Relaxed structures: Hf4ZrS5Se5

In Hf4ZrS5Se5, one Se atom in 10 (site 5 of 5) was replaced by P, As or Bi. All runs used one cell of 30 atoms, in which the atoms and the lattice relaxed.

Hf4ZrS5Se5 (Cm), relaxed in r2SCAN+D3(BJ):
{"group": "Cm", "cell": {"a": 13.677, "b": 3.701, "c": 14.152, "beta": 92.67}, "sites": [["Hf", "2a", 0.0042, 0, 0.0028], ["Hf", "2a", 0.2056, 0, 0.6018], ["Hf", "2a", 0.3048, 0.5, 0.402], ["Hf", "2a", 0.4043, 0, 0.2024], ["S", "2a", 0.0623, 0.5, 0.1152], ["S", "2a", 0.1632, 0, 0.9177], ["S", "2a", 0.2648, 0.5, 0.7133], ["S", "2a", 0.3634, 0, 0.5141], ["S", "2a", 0.4627, 0.5, 0.3146], ["Se", "2a", 0.0328, 0, 0.6818], ["Se", "2a", 0.1323, 0.5, 0.4825], ["Se", "2a", 0.2317, 0, 0.2826], ["Se", "2a", 0.3314, 0.5, 0.0829], ["Se", "2a", 0.4315, 0, 0.8832], ["Zr", "2a", 0.1061, 0.5, 0.803]]}

Hf4ZrS5Se5 (Cm), relaxed in rVV10:
{"group": "Cm", "cell": {"a": 13.683, "b": 3.742, "c": 14.267, "beta": 93.26}, "sites": [["Hf", "2a", 0.0049, 0, 0.0029], ["Hf", "2a", 0.2058, 0, 0.6022], ["Hf", "2a", 0.3052, 0.5, 0.4023], ["Hf", "2a", 0.4048, 0, 0.2026], ["S", "2a", 0.064, 0.5, 0.116], ["S", "2a", 0.1648, 0, 0.9182], ["S", "2a", 0.2662, 0.5, 0.7142], ["S", "2a", 0.3649, 0, 0.515], ["S", "2a", 0.4643, 0.5, 0.3155], ["Se", "2a", 0.0304, 0, 0.681], ["Se", "2a", 0.13, 0.5, 0.4814], ["Se", "2a", 0.2296, 0, 0.2816], ["Se", "2a", 0.3294, 0.5, 0.0818], ["Se", "2a", 0.4294, 0, 0.8821], ["Zr", "2a", 0.1064, 0.5, 0.8032]]}

Hf4ZrS5Se5 (started in Cm), relaxed in HSE06+D3(BJ):
30
Lattice="-6.6245 1.8291 0.1705 -0.0013 7.3115 -0.0001 0.564 -3.6557 -13.9263" pbc="T T T"
S -1.701 0 -12.741
S -1.702 3.656 -12.741
Se -5.164 0.002 -12.119
Se -5.164 3.657 -12.119
Zr -0.95 -1.827 -11.147
Zr -0.951 1.829 -11.147
S -3.157 1.828 -9.878
S -3.158 5.484 -9.878
Se 0.011 0 -9.462
Se 0.011 3.656 -9.462
Hf -2.381 0.001 -8.316
Hf -2.382 3.657 -8.316
S -4.581 0.001 -7.067
S -4.582 3.656 -7.067
Se -1.421 1.829 -6.648
Se -1.421 5.484 -6.648
Hf -3.812 1.829 -5.498
Hf -3.812 5.485 -5.498
S -6.012 1.829 -4.252
S -6.012 5.484 -4.252
Se -2.853 0.001 -3.829
Se -2.853 3.657 -3.829
Hf -5.245 3.657 -2.681
Hf -5.246 7.312 -2.681
S -0.82 1.828 -1.608
S -0.821 5.483 -1.608
Se -4.287 1.829 -1.011
Se -4.288 5.485 -1.011
Hf -0.057 3.656 -0.035
Hf -0.057 7.311 -0.035

P substituting for Se (site 5 of 5) in Hf4ZrS5Se5 (Cm), 1 in 10, relaxed in r2SCAN+D3(BJ):
30
Lattice="-6.76 1.8431 0.1259 0.0004 7.3734 0.0022 0.474 -3.6909 -14.1438" pbc="T T T"
S -1.778 -0.004 -12.958
S -1.778 3.681 -12.922
Se -5.376 -0.006 -12.38
Se -5.38 3.682 -12.377
Zr -1.034 -1.802 -11.289
Zr -1.037 1.796 -11.287
S -3.281 1.854 -10.017
S -3.269 5.511 -10.018
P -0.191 -0.001 -9.678
Se -0.089 3.684 -9.602
Hf -2.447 -0.002 -8.503
Hf -2.487 3.684 -8.459
S -4.689 0.004 -7.2
S -4.696 3.682 -7.19
Se -1.538 1.843 -6.779
Se -1.541 5.527 -6.78
Hf -3.934 1.834 -5.63
Hf -3.941 5.536 -5.629
S -6.127 1.842 -4.335
S -6.126 5.529 -4.333
Se -2.982 -0.003 -3.945
Se -2.984 3.687 -3.945
Hf -5.368 3.682 -2.763
Hf -5.373 7.377 -2.757
S -0.799 1.844 -1.613
S -0.8 5.528 -1.611
Se -4.42 1.841 -1.087
Se -4.411 5.529 -1.088
Hf -0.046 3.685 -0.032
Hf -0.076 7.375 -0.012

P substituting for Se (site 5 of 5) in Hf4ZrS5Se5 (Cm), 1 in 10, relaxed in rVV10:
30
Lattice="-6.7802 1.8626 0.1529 0.0015 7.4556 0.0028 0.5289 -3.733 -14.2619" pbc="T T T"
S -1.754 -0.005 -13.063
S -1.755 3.722 -13.02
Se -5.322 -0.009 -12.449
Se -5.326 3.722 -12.446
Zr -0.996 -1.818 -11.374
Zr -0.999 1.809 -11.371
S -3.268 1.876 -10.096
S -3.255 5.57 -10.097
P -0.135 -0.002 -9.753
Se -0.024 3.723 -9.672
Hf -2.414 -0.003 -8.572
Hf -2.462 3.724 -8.524
S -4.689 0.004 -7.254
S -4.697 3.722 -7.242
Se -1.489 1.862 -6.815
Se -1.492 5.587 -6.816
Hf -3.929 1.853 -5.668
Hf -3.936 5.598 -5.666
S -6.146 1.862 -4.358
S -6.143 5.59 -4.355
Se -2.952 -0.004 -3.954
Se -2.954 3.728 -3.954
Hf -5.379 3.72 -2.768
Hf -5.385 7.459 -2.76
S -0.816 1.864 -1.633
S -0.816 5.59 -1.63
Se -4.408 1.86 -1.066
Se -4.398 5.59 -1.066
Hf -0.059 3.726 -0.033
Hf -0.094 7.457 -0.009

P substituting for Se (site 5 of 5) in Hf4ZrS5Se5 (Cm), 1 in 10, relaxed in HSE06+D3(BJ):
30
Lattice="-6.568 1.8148 0.2047 0.0055 7.2789 0.0048 0.6265 -3.6483 -13.885" pbc="T T T"
S -1.623 -0.008 -12.713
S -1.621 3.632 -12.671
Se -5.026 -0.017 -12.039
Se -5.027 3.625 -12.032
Zr -0.862 -1.783 -11.06
Zr -0.868 1.768 -11.058
S -3.116 1.827 -9.835
S -3.097 5.437 -9.838
P 0 -0.007 -9.453
Se 0.087 3.628 -9.383
Hf -2.273 -0.006 -8.32
Hf -2.312 3.631 -8.276
S -4.527 0.004 -7.061
S -4.533 3.627 -7.048
Se -1.362 1.813 -6.598
Se -1.364 5.449 -6.597
Hf -3.758 1.806 -5.485
Hf -3.765 5.461 -5.486
S -5.955 1.816 -4.214
S -5.953 5.455 -4.212
Se -2.804 -0.011 -3.806
Se -2.803 3.636 -3.805
Hf -5.18 3.63 -2.644
Hf -5.182 7.277 -2.639
S -0.811 1.822 -1.604
S -0.809 5.459 -1.601
Se -4.228 1.81 -0.971
Se -4.217 5.454 -0.97
Hf -0.042 3.639 -0.024
Hf -0.066 7.281 -0.003

As substituting for Se (site 5 of 5) in Hf4ZrS5Se5 (Cm), 1 in 10, relaxed in r2SCAN+D3(BJ):
30
Lattice="-6.8024 1.837 0.1069 -0.0004 7.3466 0.0005 0.4382 -3.6743 -14.1892" pbc="T T T"
S -1.825 -0.002 -13.007
S -1.828 3.672 -12.978
Se -5.465 -0.004 -12.44
Se -5.469 3.675 -12.439
Zr -1.097 -1.809 -11.368
Zr -1.098 1.809 -11.368
S -3.316 1.848 -10.06
S -3.308 5.494 -10.063
As -0.101 0.002 -9.642
Se -0.118 3.672 -9.637
Hf -2.528 -0.001 -8.52
Hf -2.538 3.673 -8.489
S -4.738 0.005 -7.221
S -4.735 3.669 -7.217
Se -1.575 1.837 -6.815
Se -1.579 5.51 -6.815
Hf -3.969 1.831 -5.646
Hf -3.978 5.516 -5.648
S -6.171 1.837 -4.366
S -6.172 5.51 -4.364
Se -3.019 -0.002 -3.964
Se -3.019 3.676 -3.966
Hf -5.412 3.671 -2.791
Hf -5.418 7.351 -2.786
S -0.805 1.838 -1.621
S -0.807 5.508 -1.62
Se -4.46 1.836 -1.11
Se -4.455 5.511 -1.11
Hf -0.04 3.672 -0.042
Hf -0.061 7.348 -0.031

As substituting for Se (site 5 of 5) in Hf4ZrS5Se5 (Cm), 1 in 10, relaxed in rVV10:
30
Lattice="-6.8307 1.8571 0.1335 -0.0002 7.428 0 0.494 -3.714 -14.2915" pbc="T T T"
S -1.803 -0.001 -13.102
S -1.808 3.715 -13.068
Se -5.421 -0.002 -12.489
Se -5.426 3.716 -12.488
Zr -1.068 -1.826 -11.446
Zr -1.073 1.827 -11.448
S -3.31 1.873 -10.132
S -3.302 5.553 -10.136
As -0.03 0.003 -9.696
Se -0.057 3.712 -9.696
Hf -2.511 -0.001 -8.583
Hf -2.516 3.714 -8.546
S -4.744 0.005 -7.268
S -4.74 3.709 -7.262
Se -1.528 1.855 -6.847
Se -1.533 5.574 -6.847
Hf -3.965 1.85 -5.676
Hf -3.977 5.577 -5.679
S -6.193 1.857 -4.385
S -6.195 5.571 -4.384
Se -2.992 -0.003 -3.966
Se -2.991 3.717 -3.968
Hf -5.429 3.71 -2.793
Hf -5.435 7.432 -2.788
S -0.82 1.857 -1.641
S -0.822 5.57 -1.64
Se -4.454 1.857 -1.083
Se -4.448 5.572 -1.084
Hf -0.051 3.713 -0.045
Hf -0.075 7.429 -0.028

As substituting for Se (site 5 of 5) in Hf4ZrS5Se5 (Cm), 1 in 10, relaxed in HSE06+D3(BJ):
30
Lattice="-6.5774 1.8172 0.1738 -0.0017 7.2625 0.0011 0.5669 -3.6334 -13.9648" pbc="T T T"
S -1.696 -0.003 -12.794
S -1.7 3.631 -12.763
Se -5.102 -0.003 -12.153
Se -5.109 3.632 -12.148
Zr -0.941 -1.791 -11.169
Zr -0.952 1.79 -11.171
S -3.168 1.819 -9.889
S -3.147 5.436 -9.896
As 0.079 0.007 -9.47
Se 0.042 3.626 -9.467
Hf -2.34 -0.003 -8.353
Hf -2.357 3.63 -8.328
S -4.561 0.009 -7.101
S -4.564 3.624 -7.093
Se -1.39 1.818 -6.66
Se -1.396 5.444 -6.661
Hf -3.78 1.811 -5.518
Hf -3.794 5.451 -5.521
S -5.982 1.817 -4.262
S -5.985 5.448 -4.261
Se -2.823 -0.003 -3.847
Se -2.825 3.636 -3.847
Hf -5.209 3.629 -2.688
Hf -5.214 7.267 -2.684
S -0.827 1.816 -1.613
S -0.828 5.446 -1.611
Se -4.245 1.816 -1.014
Se -4.241 5.449 -1.016
Hf -0.048 3.63 -0.035
Hf -0.067 7.264 -0.023

Bi substituting for Se (site 5 of 5) in Hf4ZrS5Se5 (Cm), 1 in 10, relaxed in r2SCAN+D3(BJ):
30
Lattice="-6.9515 1.8461 0.0587 -0.007 7.359 -0.0034 0.3536 -3.6736 -14.1996" pbc="T T T"
S -1.963 0.005 -13.058
S -1.982 3.687 -13.067
Se -5.76 0.023 -12.5
Se -5.761 3.684 -12.504
Zr -1.296 -1.844 -11.468
Zr -1.296 1.858 -11.475
S -3.442 1.863 -10.088
S -3.462 5.503 -10.092
Se -0.244 3.69 -9.702
Bi 0.11 0.014 -9.506
Hf -2.749 -0.001 -8.544
Hf -2.629 3.69 -8.501
S -4.868 0.006 -7.199
S -4.823 3.679 -7.221
Se -1.675 1.828 -6.866
Se -1.685 5.546 -6.862
Hf -4.043 1.841 -5.643
Hf -4.071 5.526 -5.65
S -6.273 1.846 -4.408
S -6.284 5.522 -4.405
Se -3.117 0.002 -3.964
Se -3.115 3.69 -3.97
Hf -5.538 3.682 -2.828
Hf -5.548 7.369 -2.822
S -0.81 5.521 -1.65
S -0.803 1.835 -1.65
Se -4.605 1.847 -1.129
Se -4.607 5.527 -1.136
Hf -0.066 3.678 -0.071
Hf -0.076 7.361 -0.048

Bi substituting for Se (site 5 of 5) in Hf4ZrS5Se5 (Cm), 1 in 10, relaxed in rVV10:
30
Lattice="-6.9566 1.8669 0.0907 -0.0077 7.4392 -0.0042 0.419 -3.712 -14.3135" pbc="T T T"
S -1.935 0.006 -13.163
S -1.958 3.729 -13.174
Se -5.686 0.026 -12.56
Se -5.688 3.728 -12.564
Zr -1.263 -1.863 -11.562
Zr -1.263 1.881 -11.571
S -3.414 1.886 -10.156
S -3.438 5.562 -10.163
Se -0.168 3.731 -9.777
Bi 0.187 0.017 -9.582
Hf -2.717 -0.004 -8.603
Hf -2.579 3.732 -8.55
S -4.802 3.718 -7.263
S -4.851 0.009 -7.242
Se -1.604 1.847 -6.897
Se -1.617 5.611 -6.892
Hf -4.011 1.862 -5.663
Hf -4.052 5.586 -5.674
S -6.276 1.867 -4.429
S -6.29 5.583 -4.426
Se -3.069 0 -3.962
Se -3.067 3.733 -3.968
Hf -5.541 3.721 -2.83
Hf -5.552 7.452 -2.822
S -0.825 1.855 -1.672
S -0.832 5.581 -1.673
Se -4.58 1.869 -1.105
Se -4.584 5.589 -1.111
Hf -0.079 3.718 -0.078
Hf -0.091 7.442 -0.051

Bi substituting for Se (site 5 of 5) in Hf4ZrS5Se5 (Cm), 1 in 10, relaxed in HSE06+D3(BJ):
30
Lattice="-6.7043 1.82 0.1234 -0.0044 7.264 -0.0032 0.4739 -3.6262 -13.9889" pbc="T T T"
S -1.843 0.005 -12.867
S -1.864 3.639 -12.874
Se -5.384 0.02 -12.226
Se -5.377 3.64 -12.239
Zr -1.156 -1.818 -11.287
Zr -1.148 1.833 -11.286
S -3.282 1.838 -9.921
S -3.301 5.424 -9.924
Se -0.069 3.639 -9.547
Bi 0.264 0.021 -9.378
Hf -2.551 -0.009 -8.377
Hf -2.425 3.641 -8.348
S -4.681 0.007 -7.075
S -4.627 3.63 -7.095
Se -1.47 1.798 -6.712
Se -1.479 5.477 -6.712
Hf -3.833 1.818 -5.517
Hf -3.868 5.448 -5.517
S -6.07 1.819 -4.315
S -6.084 5.452 -4.314
Se -2.901 3.645 -3.851
Se -2.902 -0.001 -3.844
Hf -5.327 3.63 -2.727
Hf -5.329 7.274 -2.727
S -0.834 1.815 -1.644
S -0.838 5.45 -1.643
Se -4.374 1.824 -1.045
Se -4.375 5.452 -1.05
Hf -0.076 3.632 -0.066
Hf -0.088 7.263 -0.039
